Relaxed structures: Al7P5As2

In Al7P5As2, one Al atom in 21 (site 6 of 7) was replaced by Cd, In or Sn. All runs used one cell of 42 atoms, in which the atoms and the lattice relaxed.

Al7P5As2 (Cm), relaxed in r2SCAN+D3(BJ):
{"group": "Cm", "cell": {"a": 16.978, "b": 3.899, "c": 9.541, "beta": 111.97}, "sites": [["Al", "2a", 0.0011, 0, 0.9994], ["Al", "2a", 0.0691, 0.5, 0.7112], ["Al", "2a", 0.1381, 0, 0.4259], ["Al", "2a", 0.2139, 0.5, 0.1511], ["Al", "2a", 0.2898, 0, 0.8619], ["Al", "2a", 0.3602, 0.5, 0.5681], ["Al", "2a", 0.4278, 0, 0.2826], ["As", "2a", 0.2143, 0.5, 0.8964], ["As", "2a", 0.2852, 0, 0.6042], ["P", "2a", 0.0003, 0, 0.7499], ["P", "2a", 0.0686, 0.5, 0.4628], ["P", "2a", 0.142, 0, 0.181], ["P", "2a", 0.3579, 0.5, 0.3189], ["P", "2a", 0.4316, 0, 0.0367]]}

Cd substituting for Al (site 6 of 7) in Al7P5As2 (Cm), 1 in 21, relaxed in r2SCAN:
42
Lattice="3.6101 0 -8.9211 8.568 -5.8775 -0.0024 -8.568 -5.8775 0.0024" pbc="T T T"
P 2.347 -5.877 -8.74
P 2.306 -9.792 -8.588
P 2.306 -1.963 -8.588
Al -1.864 -7.862 -7.573
Al -1.864 -3.893 -7.573
Al 6.713 -5.877 -7.541
P 5.356 -7.824 -7.312
P -3.178 -5.877 -7.325
P 5.356 -3.931 -7.312
Al 1.344 -9.801 -6.396
Cd 1.357 -5.877 -6.413
Al 1.344 -1.954 -6.396
P -0.069 -7.951 -6.06
P 8.586 -5.877 -6.061
P -0.069 -3.804 -6.06
Al -4.126 -5.877 -5.151
Al 4.457 -7.834 -5.107
Al 4.457 -3.921 -5.107
P 3.123 -9.797 -4.804
P 3.123 -1.958 -4.804
P 3.218 -5.877 -4.696
Al -0.825 -7.848 -3.849
Al 7.746 -5.877 -3.841
Al -0.825 -3.907 -3.849
As -2.256 -5.877 -3.564
As 6.315 -7.833 -3.495
As 6.315 -3.922 -3.495
Al 2.243 -9.8 -2.591
Al 2.258 -5.877 -2.558
Al 2.243 -1.955 -2.591
P 0.935 -7.846 -2.251
P 0.935 -3.909 -2.251
P -7.647 -5.877 -2.225
Al -3.095 -5.877 -1.264
Al 5.459 -7.835 -1.207
Al 5.459 -3.92 -1.207
As -4.523 -7.832 -0.921
As 4.043 -5.877 -0.874
As -4.523 -3.923 -0.921
Al 0.02 -7.829 -0.042
Al -8.554 -5.877 -0.005
Al 0.02 -3.926 -0.042

Cd substituting for Al (site 6 of 7) in Al7P5As2 (Cm), 1 in 21, relaxed in PBEsol:
42
Lattice="3.6042 0 -8.9054 8.5542 -5.8664 -0.0023 -8.5542 -5.8664 0.0023" pbc="T T T"
P 2.341 -5.866 -8.71
P 2.308 -9.773 -8.571
P 2.308 -1.96 -8.571
Al -1.862 -7.847 -7.553
Al -1.862 -3.886 -7.553
Al 6.699 -5.866 -7.519
P 5.345 -7.81 -7.298
P -3.172 -5.866 -7.312
P 5.345 -3.923 -7.298
Al 1.34 -9.78 -6.387
Cd 1.354 -5.866 -6.403
Al 1.34 -1.953 -6.387
P -0.058 -7.922 -6.055
P 8.575 -5.866 -6.053
P -0.058 -3.811 -6.055
Al 4.443 -7.819 -5.099
Al -4.125 -5.866 -5.145
Al 4.443 -3.914 -5.099
P 3.114 -9.779 -4.797
P 3.114 -1.954 -4.797
P 3.198 -5.866 -4.697
Al -0.818 -7.833 -3.846
Al 7.738 -5.866 -3.837
Al -0.818 -3.899 -3.846
As -2.254 -5.866 -3.561
As 6.303 -7.819 -3.491
As 6.303 -3.914 -3.491
Al 2.24 -9.782 -2.588
Al 2.255 -5.866 -2.555
Al 2.24 -1.951 -2.588
P 0.935 -7.83 -2.247
P -7.634 -5.866 -2.22
P 0.935 -3.902 -2.247
Al -3.085 -5.866 -1.26
Al 5.455 -7.819 -1.202
Al 5.455 -3.914 -1.202
As -4.518 -7.817 -0.916
As 4.034 -5.866 -0.868
As -4.518 -3.916 -0.916
Al 0.02 -7.813 -0.043
Al -8.538 -5.866 -0.006
Al 0.02 -3.92 -0.043

Cd substituting for Al (site 6 of 7) in Al7P5As2 (Cm), 1 in 21, relaxed in r2SCAN+D3(BJ):
42
Lattice="3.5947 0 -8.8827 8.5314 -5.8516 -0.0024 -8.5314 -5.8516 0.0024" pbc="T T T"
P 2.337 -5.852 -8.702
P 2.298 -9.749 -8.551
P 2.298 -1.954 -8.551
Al -1.856 -7.827 -7.541
Al 6.684 -5.852 -7.506
Al -1.856 -3.877 -7.541
P 5.333 -7.789 -7.281
P -3.164 -5.852 -7.294
P 5.333 -3.914 -7.281
Al 1.34 -9.757 -6.369
Cd 1.352 -5.852 -6.386
Al 1.34 -1.946 -6.369
P -0.068 -7.915 -6.034
P 8.55 -5.852 -6.035
P -0.068 -3.788 -6.034
Al 4.437 -7.801 -5.086
Al -4.109 -5.852 -5.129
Al 4.437 -3.903 -5.086
P 3.109 -9.754 -4.783
P 3.109 -1.949 -4.783
P 3.203 -5.852 -4.675
Al -0.821 -7.813 -3.832
Al 7.713 -5.852 -3.825
Al -0.821 -3.89 -3.832
As 6.287 -7.798 -3.48
As -2.248 -5.852 -3.549
As 6.287 -3.905 -3.48
Al 2.234 -9.757 -2.58
Al 2.234 -1.946 -2.58
Al 2.248 -5.852 -2.545
P 0.932 -7.811 -2.241
P -7.614 -5.852 -2.215
P 0.932 -3.892 -2.241
Al -3.083 -5.852 -1.259
Al 5.436 -7.8 -1.201
Al 5.436 -3.903 -1.201
As -4.505 -7.798 -0.917
As 4.025 -5.852 -0.869
As -4.505 -3.906 -0.917
Al 0.02 -7.795 -0.041
Al -8.517 -5.852 -0.006
Al 0.02 -3.908 -0.041

In substituting for Al (site 6 of 7) in Al7P5As2 (Cm), 1 in 21, relaxed in r2SCAN:
42
Lattice="3.6006 0 -8.9163 8.5541 -5.8931 0.001 -8.5541 -5.8931 -0.001" pbc="T T T"
P 2.339 -5.893 -8.733
P 2.298 -9.822 -8.586
P 2.298 -1.965 -8.586
Al -1.868 -7.877 -7.584
Al -1.868 -3.91 -7.584
Al 6.708 -5.893 -7.547
P 5.354 -7.847 -7.304
P -3.176 -5.893 -7.318
P 5.354 -3.94 -7.304
Al 1.347 -9.846 -6.394
In 1.343 -5.893 -6.406
Al 1.347 -1.941 -6.394
P -0.061 -7.97 -6.056
P 8.569 -5.893 -6.058
P -0.061 -3.816 -6.056
Al 4.456 -7.872 -5.102
Al -4.12 -5.893 -5.142
Al 4.456 -3.914 -5.102
P 3.115 -9.826 -4.797
P 3.115 -1.961 -4.797
P 3.212 -5.893 -4.698
Al -0.845 -7.873 -3.829
Al 7.721 -5.893 -3.837
Al -0.845 -3.913 -3.829
As -2.246 -5.893 -3.561
As 6.309 -7.853 -3.497
As 6.309 -3.934 -3.497
Al 2.232 -9.828 -2.585
Al 2.232 -1.958 -2.585
Al 2.241 -5.893 -2.541
P 0.928 -7.865 -2.247
P -7.64 -5.893 -2.231
P 0.928 -3.921 -2.247
Al -3.111 -5.893 -1.277
Al 5.448 -7.853 -1.213
Al 5.448 -3.933 -1.213
As -4.514 -7.857 -0.926
As 4.041 -5.893 -0.883
As -4.514 -3.929 -0.926
Al 0.03 -7.869 -0.035
Al -8.536 -5.893 -0.012
Al 0.03 -3.917 -0.035

In substituting for Al (site 6 of 7) in Al7P5As2 (Cm), 1 in 21, relaxed in PBEsol:
42
Lattice="3.5944 0 -8.9022 8.5404 -5.8858 0.0015 -8.5404 -5.8858 -0.0015" pbc="T T T"
P 2.338 -5.886 -8.717
P 2.299 -9.809 -8.573
P 2.299 -1.962 -8.573
Al -1.868 -7.866 -7.568
Al -1.868 -3.905 -7.568
Al 6.694 -5.886 -7.528
P 5.344 -7.837 -7.291
P -3.172 -5.886 -7.307
P 5.344 -3.935 -7.291
Al 1.345 -9.832 -6.388
In 1.34 -5.886 -6.398
Al 1.345 -1.939 -6.388
P 8.558 -5.886 -6.05
P -0.058 -7.957 -6.049
P -0.058 -3.814 -6.049
Al 4.443 -7.863 -5.095
Al -4.12 -5.886 -5.136
Al 4.443 -3.908 -5.095
P 3.106 -9.813 -4.79
P 3.106 -1.958 -4.79
P 3.202 -5.886 -4.693
Al -0.841 -7.862 -3.824
Al 7.712 -5.886 -3.833
Al -0.841 -3.909 -3.824
As -2.244 -5.886 -3.559
As 6.298 -7.842 -3.494
As 6.298 -3.929 -3.494
Al 2.228 -9.816 -2.581
Al 2.228 -1.955 -2.581
Al 2.236 -5.886 -2.537
P 0.928 -7.855 -2.243
P -7.627 -5.886 -2.227
P 0.928 -3.917 -2.243
Al -3.104 -5.886 -1.274
Al 5.442 -7.843 -1.208
Al 5.442 -3.929 -1.208
As -4.508 -7.847 -0.922
As 4.033 -5.886 -0.878
As -4.508 -3.924 -0.922
Al 0.032 -7.859 -0.036
Al -8.52 -5.886 -0.013
Al 0.032 -3.912 -0.036

In substituting for Al (site 6 of 7) in Al7P5As2 (Cm), 1 in 21, relaxed in r2SCAN+D3(BJ):
42
Lattice="3.5852 0 -8.8784 8.5174 -5.8682 0.0011 -8.5174 -5.8682 -0.0011" pbc="T T T"
P 2.33 -5.868 -8.697
P 2.289 -9.78 -8.55
P 2.289 -1.956 -8.55
Al -1.861 -7.843 -7.552
Al -1.861 -3.893 -7.552
Al 6.678 -5.868 -7.513
P 5.331 -7.813 -7.273
P -3.162 -5.868 -7.288
P 5.331 -3.923 -7.273
Al 1.342 -9.804 -6.368
In 1.338 -5.868 -6.379
Al 1.342 -1.932 -6.368
P -0.061 -7.937 -6.031
P 8.533 -5.868 -6.032
P -0.061 -3.799 -6.031
Al 4.437 -7.84 -5.08
Al -4.103 -5.868 -5.121
Al 4.437 -3.897 -5.08
P 3.101 -9.784 -4.776
P 3.101 -1.952 -4.776
P 3.199 -5.868 -4.677
Al -0.841 -7.839 -3.813
Al 7.688 -5.868 -3.821
Al -0.841 -3.897 -3.813
As 6.281 -7.819 -3.482
As -2.237 -5.868 -3.547
As 6.281 -3.917 -3.482
Al 2.223 -9.787 -2.574
Al 2.223 -1.949 -2.574
Al 2.231 -5.868 -2.529
P 0.924 -7.832 -2.238
P -7.607 -5.868 -2.221
P 0.924 -3.905 -2.238
Al -3.098 -5.868 -1.273
Al 5.425 -7.82 -1.207
Al 5.425 -3.917 -1.207
As -4.495 -7.824 -0.921
As 4.023 -5.868 -0.878
As -4.495 -3.913 -0.921
Al 0.031 -7.836 -0.035
Al -8.499 -5.868 -0.012
Al 0.031 -3.9 -0.035

Sn substituting for Al (site 6 of 7) in Al7P5As2 (Cm), 1 in 21, relaxed in r2SCAN:
42
Lattice="3.5916 0 -8.8944 8.5358 -5.905 0.0024 -8.5358 -5.905 -0.0024" pbc="T T T"
P 2.335 -5.905 -8.69
P 2.294 -9.848 -8.571
P 2.294 -1.961 -8.571
Al -1.874 -7.886 -7.581
Al -1.874 -3.924 -7.581
Al 6.699 -5.905 -7.54
P 5.359 -7.864 -7.287
P -3.165 -5.905 -7.295
P 5.359 -3.946 -7.287
Al 1.363 -9.89 -6.386
Sn 1.311 -5.905 -6.375
Al 1.363 -1.92 -6.386
P -0.055 -8.01 -6.04
P 8.549 -5.905 -6.049
P -0.055 -3.8 -6.04
Al 4.445 -7.91 -5.105
Al -4.114 -5.905 -5.122
Al 4.445 -3.9 -5.105
P 3.108 -9.849 -4.78
P 3.108 -1.961 -4.78
P 3.202 -5.905 -4.701
Al -0.852 -7.89 -3.8
Al 7.707 -5.905 -3.833
Al -0.852 -3.92 -3.8
As 6.29 -7.862 -3.501
As -2.236 -5.905 -3.545
As 6.29 -3.948 -3.501
Al 2.22 -9.851 -2.574
Al 2.22 -1.959 -2.574
Al 2.211 -5.905 -2.525
P 0.919 -7.881 -2.231
P -7.625 -5.905 -2.228
P 0.919 -3.929 -2.231
Al -3.122 -5.905 -1.272
Al 5.439 -7.867 -1.215
Al 5.439 -3.943 -1.215
As -4.499 -7.877 -0.928
As 4.035 -5.905 -0.901
As -4.499 -3.933 -0.928
Al 0.036 -7.907 -0.016
Al -8.513 -5.905 -0.015
Al 0.036 -3.903 -0.016

Sn substituting for Al (site 6 of 7) in Al7P5As2 (Cm), 1 in 21, relaxed in PBEsol:
42
Lattice="3.5858 0 -8.8829 8.5213 -5.8952 0.002 -8.5213 -5.8952 -0.002" pbc="T T T"
P 2.339 -5.895 -8.686
P 2.295 -9.832 -8.559
P 2.295 -1.959 -8.559
Al -1.873 -7.87 -7.566
Al -1.873 -3.92 -7.566
Al 6.685 -5.895 -7.526
P 5.35 -7.851 -7.275
P -3.163 -5.895 -7.284
P 5.35 -3.94 -7.275
Al 1.361 -9.871 -6.381
Sn 1.313 -5.895 -6.376
Al 1.361 -1.919 -6.381
P -0.054 -7.993 -6.031
P 8.537 -5.895 -6.045
P -0.054 -3.797 -6.031
Al 4.431 -7.898 -5.1
Al -4.115 -5.895 -5.117
Al 4.431 -3.893 -5.1
P 3.098 -9.833 -4.773
P 3.098 -1.957 -4.773
P 3.194 -5.895 -4.694
Al -0.848 -7.876 -3.794
Al 7.699 -5.895 -3.832
Al -0.848 -3.914 -3.794
As 6.279 -7.847 -3.5
As -2.236 -5.895 -3.544
As 6.279 -3.943 -3.5
Al 2.216 -9.836 -2.57
Al 2.216 -1.955 -2.57
Al 2.205 -5.895 -2.522
P 0.919 -7.87 -2.226
P -7.612 -5.895 -2.223
P 0.919 -3.921 -2.226
Al -3.115 -5.895 -1.269
Al 5.434 -7.854 -1.212
Al 5.434 -3.937 -1.212
As -4.492 -7.865 -0.923
As 4.027 -5.895 -0.898
As -4.492 -3.925 -0.923
Al 0.041 -7.895 -0.016
Al -8.498 -5.895 -0.015
Al 0.041 -3.895 -0.016

Sn substituting for Al (site 6 of 7) in Al7P5As2 (Cm), 1 in 21, relaxed in r2SCAN+D3(BJ):
42
Lattice="3.5744 0 -8.8554 8.4967 -5.8813 0.003 -8.4967 -5.8813 -0.003" pbc="T T T"
P 2.324 -5.881 -8.651
P 2.284 -9.809 -8.534
P 2.284 -1.953 -8.534
Al -1.867 -7.854 -7.548
Al 6.667 -5.881 -7.505
Al -1.867 -3.909 -7.548
P 5.334 -7.832 -7.254
P -3.151 -5.881 -7.263
P 5.334 -3.93 -7.254
Al 1.357 -9.85 -6.359
Al 1.357 -1.912 -6.359
Sn 1.303 -5.881 -6.346
P -0.055 -7.979 -6.015
P 8.51 -5.881 -6.023
P -0.055 -3.784 -6.015
Al 4.422 -7.878 -5.083
Al -4.097 -5.881 -5.1
Al 4.422 -3.884 -5.083
P 3.093 -9.81 -4.758
P 3.093 -1.953 -4.758
P 3.187 -5.881 -4.681
Al -0.848 -7.859 -3.783
Al 7.671 -5.881 -3.816
Al -0.848 -3.904 -3.783
As 6.261 -7.83 -3.486
As -2.226 -5.881 -3.531
As 6.261 -3.932 -3.486
Al 2.21 -9.812 -2.562
Al 2.21 -1.951 -2.562
Al 2.201 -5.881 -2.514
P 0.915 -7.85 -2.221
P -7.59 -5.881 -2.219
P 0.915 -3.913 -2.221
Al -3.108 -5.881 -1.267
Al 5.414 -7.835 -1.209
Al 5.414 -3.927 -1.209
As -4.479 -7.846 -0.924
As 4.016 -5.881 -0.897
As -4.479 -3.917 -0.924
Al 0.036 -7.875 -0.015
Al -8.474 -5.881 -0.016
Al 0.036 -3.887 -0.015
